Relaxed structures: VMo2B2

In VMo2B2, every Mo atom was replaced by Ta or W. Each began in the structure of VMo2B2, and the atoms and the lattice relaxed within its symmetry.

VMo2B2 (P4/mbm), relaxed in LDA (VASP):
{"group": "P4/mbm", "cell": {"a": 5.821, "c": 3.09}, "sites": [["B", "4g", 0.113, 0.387, 0], ["Mo", "4h", 0.1783, 0.6783, 0.5], ["V", "2a", 0, 0, 0]]}

VMo2B2 (P4/mbm), relaxed in r2SCAN-L (VASP):
{"group": "P4/mbm", "cell": {"a": 5.891, "c": 3.131}, "sites": [["B", "4g", 0.1129, 0.3871, 0], ["Mo", "4h", 0.1783, 0.6783, 0.5], ["V", "2a", 0, 0, 0]]}

VMo2B2 (P4/mbm), relaxed in SCAN (VASP):
{"group": "P4/mbm", "cell": {"a": 5.877, "c": 3.116}, "sites": [["B", "4g", 0.1125, 0.3875, 0], ["Mo", "4h", 0.1792, 0.6792, 0.5], ["V", "2a", 0, 0, 0]]}

VMo2B2 (P4/mbm), relaxed in HSE06 (our DFT code):
{"group": "P4/mbm", "cell": {"a": 5.852, "c": 3.104}, "sites": [["B", "4g", 0.1132, 0.3868, 0], ["Mo", "4h", 0.1788, 0.6788, 0.5], ["V", "2a", 0, 0, 0]]}

VMo2B2 (P4/mbm), relaxed in HISS+SOC (our DFT code):
{"group": "P4/mbm", "cell": {"a": 5.832, "c": 3.095}, "sites": [["B", "4g", 0.1124, 0.3876, 0], ["Mo", "4h", 0.179, 0.679, 0.5], ["V", "2a", 0, 0, 0]]}

VTa2B2 (P4/mbm), relaxed in PBEsol (our DFT code):
{"group": "P4/mbm", "cell": {"a": 5.966, "c": 3.22}, "sites": [["B", "4g", 0.1102, 0.3898, 0], ["Ta", "4h", 0.1806, 0.6806, 0.5], ["V", "2a", 0, 0, 0]]}

VTa2B2 (P4/mbm), relaxed in LDA (VASP):
{"group": "P4/mbm", "cell": {"a": 5.934, "c": 3.203}, "sites": [["B", "4g", 0.1096, 0.3904, 0], ["Ta", "4h", 0.181, 0.681, 0.5], ["V", "2a", 0, 0, 0]]}

VTa2B2 (P4/mbm), relaxed in r2SCAN-L (VASP):
{"group": "P4/mbm", "cell": {"a": 6.003, "c": 3.243}, "sites": [["B", "4g", 0.1099, 0.3901, 0], ["Ta", "4h", 0.1805, 0.6805, 0.5], ["V", "2a", 0, 0, 0]]}

VTa2B2 (P4/mbm), relaxed in SCAN (VASP):
{"group": "P4/mbm", "cell": {"a": 5.97, "c": 3.226}, "sites": [["B", "4g", 0.1092, 0.3908, 0], ["Ta", "4h", 0.1812, 0.6812, 0.5], ["V", "2a", 0, 0, 0]]}

VTa2B2 (P4/mbm), relaxed in HSE06 (our DFT code):
{"group": "P4/mbm", "cell": {"a": 5.983, "c": 3.231}, "sites": [["B", "4g", 0.1096, 0.3904, 0], ["Ta", "4h", 0.1807, 0.6807, 0.5], ["V", "2a", 0, 0, 0]]}

VTa2B2 (P4/mbm), relaxed in HISS+SOC (our DFT code):
{"group": "P4/mbm", "cell": {"a": 5.967, "c": 3.223}, "sites": [["B", "4g", 0.1093, 0.3907, 0], ["Ta", "4h", 0.1807, 0.6807, 0.5], ["V", "2a", 0, 0, 0]]}

VW2B2 (P4/mbm), relaxed in LDA (VASP):
{"group": "P4/mbm", "cell": {"a": 5.828, "c": 3.107}, "sites": [["B", "4g", 0.1144, 0.3856, 0], ["V", "2a", 0, 0, 0], ["W", "4h", 0.1777, 0.6777, 0.5]]}

VW2B2 (P4/mbm), relaxed in r2SCAN-L (VASP):
{"group": "P4/mbm", "cell": {"a": 5.889, "c": 3.145}, "sites": [["B", "4g", 0.1145, 0.3855, 0], ["V", "2a", 0, 0, 0], ["W", "4h", 0.1775, 0.6775, 0.5]]}

VW2B2 (P4/mbm), relaxed in SCAN (VASP):
{"group": "P4/mbm", "cell": {"a": 5.855, "c": 3.117}, "sites": [["B", "4g", 0.1139, 0.3861, 0], ["V", "2a", 0, 0, 0], ["W", "4h", 0.1783, 0.6783, 0.5]]}

VW2B2 (P4/mbm), relaxed in HISS+SOC (our DFT code):
{"group": "P4/mbm", "cell": {"a": 5.834, "c": 3.118}, "sites": [["B", "4g", 0.1136, 0.3864, 0], ["V", "2a", 0, 0, 0], ["W", "4h", 0.178, 0.678, 0.5]]}

VTa2B2 (P4/mbm), held on the lattice of VMo2B2, relaxed in r2SCAN (our DFT code):
{"group": "P4/mbm", "cell": {"a": 5.879, "c": 3.121}, "sites": [["B", "4g", 0.1097, 0.3903, 0], ["Ta", "4h", 0.1811, 0.6811, 0.5], ["V", "2a", 0, 0, 0]]}

VTa2B2 (P4/mbm), held on the lattice of VMo2B2, relaxed in PBEsol (our DFT code):
{"group": "P4/mbm", "cell": {"a": 5.85, "c": 3.104}, "sites": [["B", "4g", 0.1099, 0.3901, 0], ["Ta", "4h", 0.1812, 0.6812, 0.5], ["V", "2a", 0, 0, 0]]}

VTa2B2 (P4/mbm), held on the lattice of VMo2B2, relaxed in LDA (VASP):
{"group": "P4/mbm", "cell": {"a": 5.821, "c": 3.09}, "sites": [["B", "4g", 0.1093, 0.3907, 0], ["Ta", "4h", 0.1816, 0.6816, 0.5], ["V", "2a", 0, 0, 0]]}

VTa2B2 (P4/mbm), held on the lattice of VMo2B2, relaxed in r2SCAN-L (VASP):
{"group": "P4/mbm", "cell": {"a": 5.891, "c": 3.131}, "sites": [["B", "4g", 0.1098, 0.3902, 0], ["Ta", "4h", 0.181, 0.681, 0.5], ["V", "2a", 0, 0, 0]]}

VTa2B2 (P4/mbm), held on the lattice of VMo2B2, relaxed in SCAN (VASP):
{"group": "P4/mbm", "cell": {"a": 5.877, "c": 3.116}, "sites": [["B", "4g", 0.1091, 0.3909, 0], ["Ta", "4h", 0.1817, 0.6817, 0.5], ["V", "2a", 0, 0, 0]]}

VTa2B2 (P4/mbm), held on the lattice of VMo2B2, relaxed in HSE06 (our DFT code):
{"group": "P4/mbm", "cell": {"a": 5.852, "c": 3.103}, "sites": [["B", "4g", 0.1095, 0.3905, 0], ["Ta", "4h", 0.1813, 0.6813, 0.5], ["V", "2a", 0, 0, 0]]}

VTa2B2 (P4/mbm), held on the lattice of VMo2B2, relaxed in HISS+SOC (our DFT code):
{"group": "P4/mbm", "cell": {"a": 5.832, "c": 3.095}, "sites": [["B", "4g", 0.1092, 0.3908, 0], ["Ta", "4h", 0.1813, 0.6813, 0.5], ["V", "2a", 0, 0, 0]]}
